Relaxed structures: Y2RhAl8

The amount of Zn in Y2RhAl8 was varied, by putting it in place of one Al atom (site 3 of 3) in cells of 44, 22 and 11 atoms. In each cell the atoms and the lattice relaxed.

Y2RhAl8 (P4/mmm), relaxed in LDA (VASP):
{"group": "P4/mmm", "cell": {"a": 4.209, "c": 11.033}, "sites": [["Al", "2e", 0, 0.5, 0.5], ["Al", "2h", 0.5, 0.5, 0.306], ["Al", "4i", 0, 0.5, 0.1213], ["Rh", "1a", 0, 0, 0], ["Y", "2g", 0, 0, 0.31]]}

Y2RhAl8 (P4/mmm), relaxed in r2SCAN+D3(BJ)-ATM (our DFT code):
{"group": "P4/mmm", "cell": {"a": 4.245, "c": 11.111}, "sites": [["Al", "2e", 0, 0.5, 0.5], ["Al", "2h", 0.5, 0.5, 0.3052], ["Al", "4i", 0, 0.5, 0.1205], ["Rh", "1a", 0, 0, 0], ["Y", "2g", 0, 0, 0.3097]]}

Y2RhAl8 (P4/mmm), relaxed in HSE06 (our DFT code):
{"group": "P4/mmm", "cell": {"a": 4.258, "c": 11.158}, "sites": [["Al", "2e", 0, 0.5, 0.5], ["Al", "2h", 0.5, 0.5, 0.3047], ["Al", "4i", 0, 0.5, 0.1197], ["Rh", "1a", 0, 0, 0], ["Y", "2g", 0, 0, 0.3092]]}

Zn substituting for Al (site 3 of 3) in Y2RhAl8 (P4/mmm), 3.12% Zn, relaxed in r2SCAN (our DFT code):
44
Lattice="0 8.5197 0 -8.5064 0 0 4.2532 4.2599 11.1678" pbc="T T T"
Rh -4.253 0.002 0.003
Rh -4.253 4.257 0.003
Al -4.253 2.13 1.344
Al -6.398 4.237 1.339
Al -2.109 4.237 1.339
Al -4.253 6.39 1.346
Al 0 6.39 1.344
Al -6.398 8.542 1.339
Al -2.109 8.542 1.339
Zn 0 2.13 1.419
Al -6.388 2.13 3.415
Al -2.119 2.13 3.415
Y -4.253 4.259 3.449
Al -6.38 6.39 3.408
Al -2.126 6.39 3.408
Y -4.253 8.52 3.449
Y 0 4.269 3.457
Y 0 8.51 3.457
Al -4.253 2.13 5.579
Al 0 2.13 5.573
Al -6.379 4.26 5.58
Al -2.127 4.26 5.58
Al -4.253 6.39 5.583
Al 0 6.39 5.586
Al -6.379 8.519 5.58
Al -2.127 8.519 5.58
Y -4.253 4.267 7.715
Y 0 4.259 7.709
Y -4.253 8.512 7.715
Y 0 8.521 7.709
Al -2.13 10.65 7.747
Al 2.13 10.65 7.747
Al -2.126 6.39 7.761
Al 2.126 6.39 7.761
Al -2.125 4.257 9.82
Al 2.125 4.257 9.82
Al 0 6.39 9.82
Al -2.125 8.522 9.82
Al 2.125 8.522 9.82
Al -4.253 10.65 9.813
Al 0 10.65 9.822
Al -4.253 6.39 9.898
Rh -4.253 8.556 11.142
Rh -4.253 12.744 11.142

Zn substituting for Al (site 3 of 3) in Y2RhAl8 (P4/mmm), 3.12% Zn, relaxed in PBEsol (our DFT code):
44
Lattice="0 8.4727 0 -8.4583 0 0 4.2291 4.2363 11.1231" pbc="T T T"
Rh -4.229 0.002 0.003
Rh -4.229 4.234 0.003
Al -4.229 2.118 1.349
Al -6.362 4.208 1.343
Al -2.096 4.208 1.343
Al -4.229 6.354 1.349
Al 0 6.354 1.347
Al -6.362 8.501 1.343
Al -2.096 8.501 1.343
Zn 0 2.118 1.423
Al -6.353 2.118 3.413
Al -2.105 2.118 3.413
Y -4.229 4.236 3.438
Y 0 4.246 3.446
Al -6.344 6.354 3.407
Al -2.115 6.354 3.407
Y -4.229 8.473 3.438
Y 0 8.463 3.446
Al -4.229 2.118 5.556
Al 0 2.118 5.552
Al -6.343 4.237 5.558
Al -2.115 4.237 5.558
Al -4.229 6.354 5.56
Al 0 6.354 5.564
Al -6.343 8.472 5.558
Al -2.115 8.472 5.558
Y -4.229 4.243 7.681
Y 0 4.235 7.675
Al -2.115 6.354 7.717
Al 2.115 6.354 7.717
Y -4.229 8.466 7.681
Y 0 8.474 7.675
Al -2.118 10.591 7.702
Al 2.118 10.591 7.702
Al -2.113 4.233 9.771
Al 2.113 4.233 9.771
Al 0 6.354 9.772
Al -2.113 8.476 9.771
Al 2.113 8.476 9.771
Al -4.229 10.591 9.764
Al 0 10.591 9.774
Al -4.229 6.354 9.851
Rh -4.229 8.506 11.099
Rh -4.229 12.676 11.099

Zn substituting for Al (site 3 of 3) in Y2RhAl8 (P4/mmm), 3.12% Zn, relaxed in r2SCAN+D3(BJ)-ATM (our DFT code):
44
Lattice="0 8.485 0 -8.4716 0 0 4.2358 4.2425 11.1247" pbc="T T T"
Rh -4.236 0.002 0.003
Rh -4.236 4.24 0.003
Al -4.236 2.121 1.343
Al -6.371 4.219 1.337
Al -2.1 4.219 1.337
Al -4.236 6.364 1.344
Al 0 6.364 1.342
Al -6.371 8.508 1.337
Al -2.1 8.508 1.337
Zn 0 2.121 1.418
Al -6.361 2.121 3.404
Al -2.11 2.121 3.404
Y -4.236 4.242 3.437
Y 0 4.252 3.445
Al -6.354 6.364 3.398
Al -2.118 6.364 3.398
Y -4.236 8.486 3.437
Y 0 8.476 3.445
Al -4.236 2.121 5.558
Al 0 2.121 5.552
Al -6.353 4.243 5.559
Al -2.119 4.243 5.559
Al -4.236 6.364 5.561
Al 0 6.364 5.564
Al -6.353 8.485 5.559
Al -2.119 8.485 5.559
Y -4.236 4.25 7.683
Y 0 4.241 7.677
Al -2.118 6.364 7.729
Al 2.118 6.364 7.729
Y -4.236 8.478 7.683
Y 0 8.486 7.677
Al -2.121 10.606 7.714
Al 2.121 10.606 7.714
Al -2.116 4.24 9.778
Al 2.116 4.24 9.778
Al 0 6.364 9.778
Al -2.116 8.488 9.778
Al 2.116 8.488 9.778
Al -4.236 10.606 9.772
Al 0 10.606 9.781
Al -4.236 6.364 9.855
Rh -4.236 8.52 11.1
Rh -4.236 12.693 11.1

Zn substituting for Al (site 3 of 3) in Y2RhAl8 (P4/mmm), 3.12% Zn, relaxed in HSE06 (our DFT code):
44
Lattice="0 8.515 0 -8.4979 0 0 4.249 4.2575 11.1768" pbc="T T T"
Rh -4.249 0.002 0.003
Rh -4.249 4.255 0.003
Al -4.249 2.129 1.339
Al -6.393 4.238 1.333
Al -2.105 4.238 1.333
Al -4.249 6.386 1.341
Al 0 6.386 1.338
Al -6.393 8.534 1.333
Al -2.105 8.534 1.333
Zn 0 2.129 1.412
Al -6.38 2.129 3.422
Al -2.118 2.129 3.422
Y -4.249 4.257 3.448
Al -6.373 6.386 3.411
Al -2.125 6.386 3.411
Y -4.249 8.515 3.448
Y 0 4.271 3.459
Y 0 8.502 3.459
Al -4.249 2.129 5.583
Al 0 2.129 5.577
Al -6.372 4.258 5.585
Al -2.126 4.258 5.585
Al -4.249 6.386 5.588
Al 0 6.386 5.592
Al -6.372 8.514 5.585
Al -2.126 8.514 5.585
Y -4.249 4.265 7.724
Y 0 4.256 7.719
Y -4.249 8.508 7.724
Y 0 8.516 7.719
Al -2.124 6.386 7.769
Al 2.124 6.386 7.769
Al -2.128 10.644 7.753
Al 2.128 10.644 7.753
Al -2.122 4.254 9.833
Al 2.122 4.254 9.833
Al 0 6.386 9.835
Al -2.122 8.518 9.833
Al 2.122 8.518 9.833
Al -4.249 10.644 9.823
Al 0 10.644 9.838
Al -4.249 6.386 9.909
Rh -4.249 8.556 11.146
Rh -4.249 12.732 11.146

Zn substituting for Al (site 3 of 3) in Y2RhAl8 (P4/mmm), 6.25% Zn, relaxed in r2SCAN (our DFT code):
22
Lattice="-4.2535 4.2685 0 -4.2535 -4.2685 0 0 4.2685 11.1367" pbc="T T T"
Al -6.38 0 1.33
Al -2.127 0 1.33
Al -4.253 2.134 1.341
Zn -4.253 -2.134 1.414
Y -4.253 0.01 3.445
Al -6.389 2.134 3.396
Al -2.118 2.134 3.396
Y -4.253 4.259 3.445
Al -4.253 -2.134 5.558
Al -6.38 0 5.563
Al -2.127 0 5.563
Al -4.253 2.134 5.566
Y -4.253 0.007 7.683
Al -6.381 2.134 7.735
Al -2.125 2.134 7.735
Y -4.253 4.262 7.683
Al -6.38 4.268 9.788
Al -2.127 4.268 9.788
Al -4.253 6.403 9.782
Al -4.253 2.134 9.87
Rh -4.253 4.307 11.115
Rh -4.253 8.499 11.115

Zn substituting for Al (site 3 of 3) in Y2RhAl8 (P4/mmm), 6.25% Zn, relaxed in PBEsol (our DFT code):
22
Lattice="-4.2299 4.245 0 -4.2299 -4.245 0 0 4.245 11.0903" pbc="T T T"
Al -6.345 0 1.333
Al -2.115 0 1.333
Al -4.23 2.123 1.345
Zn -4.23 -2.123 1.417
Y -4.23 0.01 3.435
Al -6.356 2.123 3.39
Al -2.104 2.123 3.39
Y -4.23 4.235 3.435
Al -4.23 -2.123 5.535
Al -6.345 0 5.539
Al -2.115 0 5.539
Al -4.23 2.123 5.543
Y -4.23 0.007 7.648
Y -4.23 4.238 7.648
Al -6.345 2.123 7.691
Al -2.114 2.123 7.691
Al -6.345 4.245 9.738
Al -2.115 4.245 9.738
Al -4.23 6.368 9.733
Al -4.23 2.123 9.823
Rh -4.23 4.281 11.071
Rh -4.23 8.454 11.071

Zn substituting for Al (site 3 of 3) in Y2RhAl8 (P4/mmm), 6.25% Zn, relaxed in r2SCAN+D3(BJ)-ATM (our DFT code):
22
Lattice="-4.2362 4.2508 0 -4.2362 -4.2508 0 0 4.2508 11.0953" pbc="T T T"
Al -6.354 0 1.328
Al -2.118 0 1.328
Al -4.236 2.125 1.34
Zn -4.236 -2.125 1.412
Y -4.236 0.01 3.434
Al -6.363 2.125 3.387
Al -2.11 2.125 3.387
Y -4.236 4.241 3.434
Al -4.236 -2.125 5.538
Al -6.354 0 5.542
Al -2.118 0 5.542
Al -4.236 2.125 5.545
Y -4.236 0.007 7.653
Al -6.355 2.125 7.702
Al -2.117 2.125 7.702
Y -4.236 4.244 7.653
Al -6.354 4.251 9.748
Al -2.118 4.251 9.748
Al -4.236 6.376 9.743
Al -4.236 2.125 9.829
Rh -4.236 4.288 11.074
Rh -4.236 8.464 11.074

Zn substituting for Al (site 3 of 3) in Y2RhAl8 (P4/mmm), 6.25% Zn, relaxed in HSE06 (our DFT code):
22
Lattice="-4.2489 4.2683 0 -4.2489 -4.2683 0 0 4.2683 11.1485" pbc="T T T"
Al -6.373 0 1.326
Al -2.124 0 1.326
Al -4.249 2.134 1.337
Zn -4.249 -2.134 1.408
Y -4.249 0.014 3.45
Al -6.381 2.134 3.401
Al -2.116 2.134 3.401
Y -4.249 4.254 3.45
Al -4.249 -2.134 5.564
Al -6.373 0 5.57
Al -2.124 0 5.57
Al -4.249 2.134 5.575
Y -4.249 0.006 7.694
Al -6.373 2.134 7.746
Al -2.124 2.134 7.746
Y -4.249 4.262 7.694
Al -6.373 4.268 9.801
Al -2.124 4.268 9.801
Al -4.249 6.402 9.795
Al -4.249 2.134 9.882
Rh -4.249 4.312 11.122
Rh -4.249 8.493 11.122

Zn substituting for Al (site 3 of 3) in Y2RhAl8 (P4/mmm), 12.5% Zn, relaxed in r2SCAN (our DFT code):
11
Lattice="4.2416 0 0 0 4.2657 0 0 0 11.1663" pbc="T T T"
Al 2.121 0 1.315
Zn 0 2.133 1.418
Y 0 0 3.444
Al 2.121 2.133 3.426
Al 2.121 0 5.57
Al 0 2.133 5.569
Y 0 0 7.708
Al 2.121 2.133 7.731
Al 2.121 0 9.813
Al 0 2.133 9.885
Rh 0 0 11.119

Zn substituting for Al (site 3 of 3) in Y2RhAl8 (P4/mmm), 12.5% Zn, relaxed in PBEsol (our DFT code):
11
Lattice="4.2173 0 0 0 4.2422 0 0 0 11.1128" pbc="T T T"
Al 2.109 0 1.319
Zn 0 2.121 1.421
Y 0 0 3.431
Al 2.109 2.121 3.409
Al 2.109 0 5.544
Al 0 2.121 5.542
Y 0 0 7.667
Al 2.109 2.121 7.686
Al 2.109 0 9.756
Al 0 2.121 9.831
Rh 0 0 11.071

Zn substituting for Al (site 3 of 3) in Y2RhAl8 (P4/mmm), 12.5% Zn, relaxed in LDA (VASP):
11
Lattice="4.186 0 0 0 4.2091 0 0 0 11.0301" pbc="T T T"
Al 2.093 0 1.313
Zn 0 2.105 1.418
Y 0 0 3.406
Al 2.093 2.105 3.376
Al 2.093 0 5.501
Al 0 2.105 5.5
Y 0 0 7.608
Al 2.093 2.105 7.628
Al 2.093 0 9.68
Al 0 2.105 9.759
Rh 0 0 10.991

Zn substituting for Al (site 3 of 3) in Y2RhAl8 (P4/mmm), 12.5% Zn, relaxed in r2SCAN+D3(BJ)-ATM (our DFT code):
11
Lattice="4.2244 0 0 0 4.2481 0 0 0 11.1238" pbc="T T T"
Al 2.112 0 1.314
Zn 0 2.124 1.416
Y 0 0 3.433
Al 2.112 2.124 3.414
Al 2.112 0 5.549
Al 0 2.124 5.547
Y 0 0 7.677
Al 2.112 2.124 7.7
Al 2.112 0 9.772
Al 0 2.124 9.843
Rh 0 0 11.078

Zn substituting for Al (site 3 of 3) in Y2RhAl8 (P4/mmm), 12.5% Zn, relaxed in HSE06 (our DFT code):
11
Lattice="4.2377 0 0 0 4.2666 0 0 0 11.1924" pbc="T T T"
Al 2.119 0 1.309
Zn 0 2.133 1.413
Al 2.119 2.133 3.445
Y 0 0 3.457
Al 2.119 0 5.586
Al 0 2.133 5.584
Y 0 0 7.728
Al 2.119 2.133 7.751
Al 2.119 0 9.837
Al 0 2.133 9.909
Rh 0 0 11.134
